Relaxed structures: MgCdSn4O6

In MgCdSn4O6, every Mg atom was replaced by Cu or Zn. Each began in the structure of MgCdSn4O6, and the atoms and the lattice relaxed within its symmetry.

MgCdSn4O6 (Pm), unstable to distortion according to a learned potential, relaxed in r2SCAN (VASP):
{"group": "Pm", "cell": {"a": 5.753, "b": 3.974, "c": 9.408, "beta": 90.03}, "sites": [["Cd", "1a", 0.2737, 0, 0.1271], ["Mg", "1b", 0.6472, 0.5, 0.6751], ["O", "1a", 0.2976, 0, 0.3624], ["O", "1a", 0.7158, 0, 0.654], ["O", "1a", 0.9312, 0, 0.0052], ["O", "1b", 0.1092, 0.5, 0.1809], ["O", "1b", 0.5162, 0.5, 0.4849], ["O", "1b", 0.8719, 0.5, 0.8327], ["Sn", "1a", 0.027, 0, 0.7835], ["Sn", "1a", 0.6583, 0, 0.4181], ["Sn", "1b", 0.1544, 0.5, 0.4169], ["Sn", "1b", 0.7976, 0.5, 0.0592]]}

MgCdSn4O6 (Pm), unstable to distortion according to a learned potential, relaxed in PBEsol (Quantum ESPRESSO):
{"group": "Pm", "cell": {"a": 5.679, "b": 3.969, "c": 9.25, "beta": 92.41}, "sites": [["Cd", "1a", 0.2811, 0, 0.8752], ["Mg", "1b", 0.6375, 0.5, 0.3216], ["O", "1a", 0.296, 0, 0.6371], ["O", "1a", 0.7068, 0, 0.3443], ["O", "1a", 0.9401, 0, 0.9943], ["O", "1b", 0.1173, 0.5, 0.8201], ["O", "1b", 0.5127, 0.5, 0.515], ["O", "1b", 0.8701, 0.5, 0.1681], ["Sn", "1a", 0.0271, 0, 0.2246], ["Sn", "1a", 0.6601, 0, 0.584], ["Sn", "1b", 0.15, 0.5, 0.58], ["Sn", "1b", 0.8011, 0.5, 0.9357]]}

CuCdSn4O6 (Pm), spin-polarized, unstable to distortion according to a learned potential, relaxed in PBEsol (Quantum ESPRESSO) (doubtful):
{"group": "Pm", "cell": {"a": 5.72, "b": 3.951, "c": 9.181, "beta": 92.24}, "sites": [["Cd", "1a", 0.2828, 0, 0.8769], ["Cu", "1b", 0.6475, 0.5, 0.3239], ["O", "1a", 0.3058, 0, 0.6369], ["O", "1a", 0.683, 0, 0.3378], ["O", "1a", 0.9469, 0, 0.9983], ["O", "1b", 0.1178, 0.5, 0.8196], ["O", "1b", 0.5165, 0.5, 0.5084], ["O", "1b", 0.8607, 0.5, 0.1727], ["Sn", "1a", 0.0227, 0, 0.2325], ["Sn", "1a", 0.6626, 0, 0.5779], ["Sn", "1b", 0.1515, 0.5, 0.5783], ["Sn", "1b", 0.8024, 0.5, 0.9367]]}

ZnCdSn4O6 (Pm), unstable to distortion according to a learned potential, relaxed in PBEsol (Quantum ESPRESSO):
{"group": "Pm", "cell": {"a": 5.674, "b": 4.05, "c": 9.111, "beta": 90.78}, "sites": [["Cd", "1a", 0.2699, 0, 0.8745], ["O", "1a", 0.2955, 0, 0.6331], ["O", "1a", 0.7099, 0, 0.3452], ["O", "1a", 0.923, 0, 0.9933], ["O", "1b", 0.1185, 0.5, 0.8222], ["O", "1b", 0.5229, 0.5, 0.5181], ["O", "1b", 0.8782, 0.5, 0.1698], ["Sn", "1a", 0.0309, 0, 0.2214], ["Sn", "1a", 0.6634, 0, 0.5849], ["Sn", "1b", 0.1531, 0.5, 0.5792], ["Sn", "1b", 0.793, 0.5, 0.9365], ["Zn", "1b", 0.6417, 0.5, 0.3217]]}
